Cubic BaCoGe from first principles

The starting structure is that of BaPdSi (P213), with Pd replaced by Co, and Si replaced by Ge.

VASP relaxed the atoms and the lattice in PBE, with PBE PAW potentials (Co, Ge_d, Ba_sv_GW), a 520 eV cutoff, Gaussian smearing of 0.1 eV and 4×4×4 k-points along the computed cell's own vectors. The spins are collinear and spin–orbit coupling is left out, so no moment has an orbital part. An atom's moment is the part within a sphere round it, so the atoms' moments needn't add up to the cell's. In a test, a search of spin orders like the one below ended with antiparallel spins for three in four known antiferromagnets, and with parallel ones for seven in eight ferromagnets.

Computing times, on virtual CPUs of a shared server
Method | k-points | Work | Runs | Total CPU time
PBE (VASP) | 4×4×4 | 1 cell of 12 atoms, relaxed | 5 | 7.8 h
A total includes any relaxation, mostly from another method's geometry, and further runs for band edges, spin states, other properties or references, whose cells and meshes can differ.

The PBE formation energy is against the pure elements, each relaxed by the same method, and has no fitted corrections. In a test on known compounds, such values lay typically 0.05 eV per atom from measured enthalpies, and over 0.18 in one case of ten. It doesn't show whether the crystal is stable against other compounds.

The crystal is cubic (P213). Its 12-atom cell in POSCAR format:
BaCoGe
1.0
6.5969 0 0
0 6.5969 0
0 0 6.5969
Co Ge Ba
4 4 4
Direct
0.0948 0.5948 0.9052
0.5948 0.9052 0.0948
0.9052 0.0948 0.5948
0.4052 0.4052 0.4052
0.6487 0.1487 0.3513
0.1487 0.3513 0.6487
0.3513 0.6487 0.1487
0.8513 0.8513 0.8513
0.3484 0.8484 0.6516
0.8484 0.6516 0.3484
0.6516 0.3484 0.8484
0.1516 0.1516 0.1516

Spin moments in μB, in the same order of atoms:
PBE: 0.02 0.02 0.02 0.02 0.00 0.00 0.00 0.00 0.00 0.00 0.00 0.00

Property | Method and value
Net spin moment of the 12-atom cell | PBE gives 0.07 μB
Formation energy | PBE gives −0.270 eV/atom
Volume | PBE gives 23.92 Å³ per atom

In PBE the state given has no atom with a moment of 0.1 μB or more, and no gap or one of under 0.1 eV. Its spins started with sizes of 2.5 μB on Co. The crystal was first relaxed from a start with parallel spins, and two other patterns of signs were then tried at that geometry. The first state is the one given. The nearest other had no atom with a moment of 0.1 μB or more, with a net moment of 0.00 μB for this cell, and lay within 1 meV per atom of Co of it, above or below. So small a difference leaves the true order open. The relaxation kept the symmetry of the atoms and their starting spins. Any distortions of under 0.02 Å were then averaged out.